LiDyCrO4 (Pmmn)

The starting structure is that of LiNdTiO4 (P4/nmm), with Nd replaced by Dy, and Ti replaced by Cr.

VASP relaxed the atoms and the lattice in PBE+U, with PBE PAW potentials (Li_sv, O, Cr_pv, Dy_3), a 520 eV cutoff, Gaussian smearing of 0.05 eV, U = 3.7 eV on Cr d and 6×6×2 k-points along the computed cell's own vectors. r2SCAN was run once at that geometry, with no U, from the same starting spins. Its potential for Cr has the 3p shell in the core. The spins are collinear and spin–orbit coupling is left out, so no moment has an orbital part. An atom's moment is the part within a sphere round it, so the atoms' moments needn't add up to the cell's. In a test, such moments on V to Ni lay typically 0.2 to 0.4 μB from measured ordered moments. In a test, a search of spin orders like the one below ended with antiparallel spins for three in four known antiferromagnets, and with parallel ones for seven in eight ferromagnets.

Computing times, on virtual CPUs of a shared Intel Xeon server
Method | k-points | Work | Runs | Total CPU time
PBE+U (VASP) | 6×6×2 | 1 cell of 14 atoms, relaxed | 24 | 7.1 h
r2SCAN (VASP) | 6×6×2 | 1 cell of 14 atoms, fixed geometry | 1 | 39 min
A total includes any relaxation, mostly from another method's geometry, and further runs for band edges, spin states, other properties or references, whose cells and meshes can differ.

The 4f electrons of Dy are frozen in the core, as in Dy³⁺, so no computed moment includes theirs. By Hund's rules the free ion has 10 μB, from spin and orbit together, and a crystal's field can lower that. The PBE+U formation energy is against the pure elements, each relaxed by the same method but with no U on Cr. It includes the fitted corrections of Wang et al. (2021) that the Materials Project uses: −0.687 eV for each O and −1.999 eV for each Cr. In a test on known compounds, such values lay typically 0.05 eV per atom from measured enthalpies, and over 0.18 in one case of ten. It doesn't show whether the crystal is stable against other compounds.

Property | Method and value
Net spin moment of the 14-atom cell, without the 4f electrons of Dy | PBE+U gives 4.00 μB, r2SCAN gives 4.00 μB
Formation energy | PBE+U gives −2.773 eV/atom
Volume | PBE+U gives 11.28 Å³ per atom

In PBE+U the state given has parallel spins, and a gap at the computed k-points. Its spins started with sizes of 4 μB on Cr. The crystal was first relaxed from a start with parallel spins, and two other patterns of signs were then tried at that geometry. The first state was taken further. The nearest other had antiparallel spins that cancel, and lay 2 meV per atom of Cr above it. So small a difference leaves the true order open. While the symmetry was kept, the lowest of these states had partly filled d levels and no gap. So it was relaxed again with no symmetry, which lets the d orbitals fill otherwise. That lowered it by 34 meV per atom, and gave the structure and values here. The orders weren't compared again. Any distortions of under 0.02 Å were then averaged out. The crystal started in the space group P4/nmm and ended in Pmmn. That change may belong to this one state at 0 K, and need not be seen in a sample.

The crystal is orthorhombic (Pmmn). Its 14-atom cell in POSCAR format:
LiDyCrO4
1.0
3.8625 0 0
0 3.7314 0
0 0 10.9526
Li O Cr Dy
2 8 2 2
Direct
0.5007 0.4981 0.5166
0.0007 0.9981 0.4811
0.0007 0.4981 0.9204
0.5007 0.9981 0.0774
0.0007 0.4981 0.5597
0.5007 0.9981 0.438
0.0007 0.9981 0.7537
0.5007 0.4981 0.748
0.5007 0.4981 0.2441
0.0007 0.9981 0.2498
0.0007 0.4981 0.7208
0.5007 0.9981 0.277
0.0007 0.4981 0.1215
0.5007 0.9981 0.8763

Spin moments in μB, without the 4f electrons of Dy, in the same order of atoms:
PBE+U: 0.00 0.00 −0.02 −0.02 −0.07 −0.07 −0.03 0.02 −0.03 0.02 2.05 2.05 0.01 0.01
r2SCAN: 0.00 0.00 −0.02 −0.02 −0.07 −0.07 −0.01 0.04 −0.01 0.04 2.00 2.00 0.01 0.01